Relaxed structures: VSeBr

In VSeBr, a fraction x of the Br atoms was replaced by Cl. Every composition used one cell of 12 atoms with 4 of these sites, and the atoms and the lattice relaxed.

VSeBr (P21/m), spin-polarized, relaxed in rVV10:
{"group": "P2_1/m", "cell": {"a": 6.113, "b": 3.686, "c": 6.255, "beta": 90.39}, "sites": [["Br", "2e", 0.2319, 0.75, 0.4194], ["Se", "2e", 0.2584, 0.25, 0.9136], ["V", "2e", 0.0024, 0.75, 0.7938]]}

VSeBr (P21/m), spin-polarized, relaxed in HSE06+D3(BJ):
{"group": "P2_1/m", "cell": {"a": 5.958, "b": 3.594, "c": 6.057, "beta": 90.38}, "sites": [["Br", "2e", 0.2332, 0.75, 0.4201], ["Se", "2e", 0.2643, 0.25, 0.913], ["V", "2e", 0.0019, 0.75, 0.7939]]}

V4Se4Br3Cl (Cm), spin-polarized, relaxed in r2SCAN+D3(BJ):
{"group": "Cm", "cell": {"a": 12.247, "b": 7.233, "c": 8.643, "beta": 134.88}, "sites": [["Br", "2a", 0.2814, 0, 0.2326], ["Br", "4b", 0.4699, 0.2513, 0.7708], ["Cl", "2a", 0.2675, 0.5, 0.2027], ["Se", "2a", 0.2046, 0.5, 0.7448], ["Se", "2a", 0.2059, 0, 0.7491], ["Se", "4b", 0.0479, 0.2501, 0.2588], ["V", "2a", 0.4806, 0.5, 0.0047], ["V", "2a", 0.4819, 0, 0.0037], ["V", "4b", 0.2713, 0.2524, 0.0015]]}

V4Se4Br3Cl (Cm), spin-polarized, relaxed in HSE06+D3(BJ):
{"group": "Cm", "cell": {"a": 11.885, "b": 7.148, "c": 8.439, "beta": 134.52}, "sites": [["Br", "2a", 0.2162, 0.5, 0.4202], ["Br", "4b", 0.0325, 0.2486, 0.5802], ["Cl", "2a", 0.23, 0, 0.4187], ["Se", "2a", 0.2997, 0.5, 0.0889], ["Se", "2a", 0.3003, 0, 0.0862], ["Se", "4b", 0.4469, 0.2501, 0.9119], ["V", "2a", 0.0185, 0.5, 0.7906], ["V", "2a", 0.0198, 0, 0.7943], ["V", "4b", 0.2284, 0.2478, 0.2084]]}

V2Se2BrCl (Pm), spin-polarized, relaxed in rVV10:
{"group": "Pm", "cell": {"a": 6.072, "b": 3.646, "c": 6.158, "beta": 90.26}, "sites": [["Br", "1a", 0.7642, 0, 0.5807], ["Cl", "1b", 0.2112, 0.5, 0.4189], ["Se", "1a", 0.2669, 0, 0.912], ["Se", "1b", 0.7453, 0.5, 0.087], ["V", "1a", 0.0049, 0, 0.2112], ["V", "1b", 0.0075, 0.5, 0.7902]]}

V2Se2BrCl (Pm), spin-polarized, relaxed in r2SCAN+D3(BJ):
{"group": "Pm", "cell": {"a": 6.075, "b": 3.598, "c": 6.097, "beta": 90.16}, "sites": [["Br", "1b", 0.5812, 0.5, 0.7689], ["Cl", "1a", 0.4185, 0, 0.2081], ["Se", "1a", 0.0867, 0, 0.7484], ["Se", "1b", 0.9121, 0.5, 0.2631], ["V", "1a", 0.79, 0, 0.0067], ["V", "1b", 0.2113, 0.5, 0.0049]]}

V2Se2BrCl (Pm), spin-polarized, relaxed in HSE06+D3(BJ):
{"group": "Pm", "cell": {"a": 5.92, "b": 3.557, "c": 5.974, "beta": 90.22}, "sites": [["Br", "1a", 0.7634, 0, 0.5801], ["Cl", "1b", 0.2138, 0.5, 0.4195], ["Se", "1a", 0.272, 0, 0.9109], ["Se", "1b", 0.7392, 0.5, 0.0879], ["V", "1a", 0.0055, 0, 0.2107], ["V", "1b", 0.0061, 0.5, 0.791]]}

V4Se4BrCl3 (Cm), spin-polarized, unstable to distortion according to a learned potential, relaxed in r2SCAN+D3(BJ):
{"group": "Cm", "cell": {"a": 12.063, "b": 7.152, "c": 8.524, "beta": 134.45}, "sites": [["Br", "2a", 0.2012, 0, 0.2358], ["Cl", "2a", 0.1847, 0.5, 0.2046], ["Cl", "4b", 0.0628, 0.2487, 0.7912], ["Se", "2a", 0.2882, 0, 0.7367], ["Se", "2a", 0.291, 0.5, 0.7402], ["Se", "4b", 0.4579, 0.2501, 0.2559], ["V", "2a", 0.2665, 0.5, 0.9974], ["V", "2a", 0.2688, 0, 0.9986], ["V", "4b", 0.4792, 0.2479, 0.9962]]}

V4Se4BrCl3 (Cm), spin-polarized, unstable to distortion according to a learned potential, relaxed in HSE06+D3(BJ):
{"group": "Cm", "cell": {"a": 11.819, "b": 7.071, "c": 8.336, "beta": 134.61}, "sites": [["Br", "2a", 0.4543, 0, 0.4176], ["Cl", "2a", 0.4381, 0.5, 0.4159], ["Cl", "4b", 0.3094, 0.2487, 0.5833], ["Se", "2a", 0.0341, 0.5, 0.0902], ["Se", "2a", 0.0375, 0, 0.0939], ["Se", "4b", 0.2118, 0.2501, 0.9086], ["V", "2a", 0.0165, 0, 0.7864], ["V", "2a", 0.0189, 0.5, 0.7899], ["V", "4b", 0.229, 0.2519, 0.2111]]}

VSeCl (P21/m), spin-polarized, relaxed in rVV10 (doubtful: the run may have ended in a false, metastable or unconverged electronic or spin state):
{"group": "P2_1/m", "cell": {"a": 5.896, "b": 3.316, "c": 6.307, "beta": 92.79}, "sites": [["Cl", "2e", 0.4046, 0.25, 0.7958], ["Se", "2e", 0.1029, 0.25, 0.278], ["V", "2e", 0.1922, 0.75, 0.0069]]}

VSeCl (P21/m), spin-polarized, relaxed in r2SCAN+D3(BJ) (doubtful):
{"group": "P2_1/m", "cell": {"a": 5.985, "b": 3.557, "c": 6.063, "beta": 91.55}, "sites": [["Cl", "2e", 0.4122, 0.25, 0.7902], ["Se", "2e", 0.0947, 0.25, 0.2607], ["V", "2e", 0.2142, 0.75, 0.0009]]}
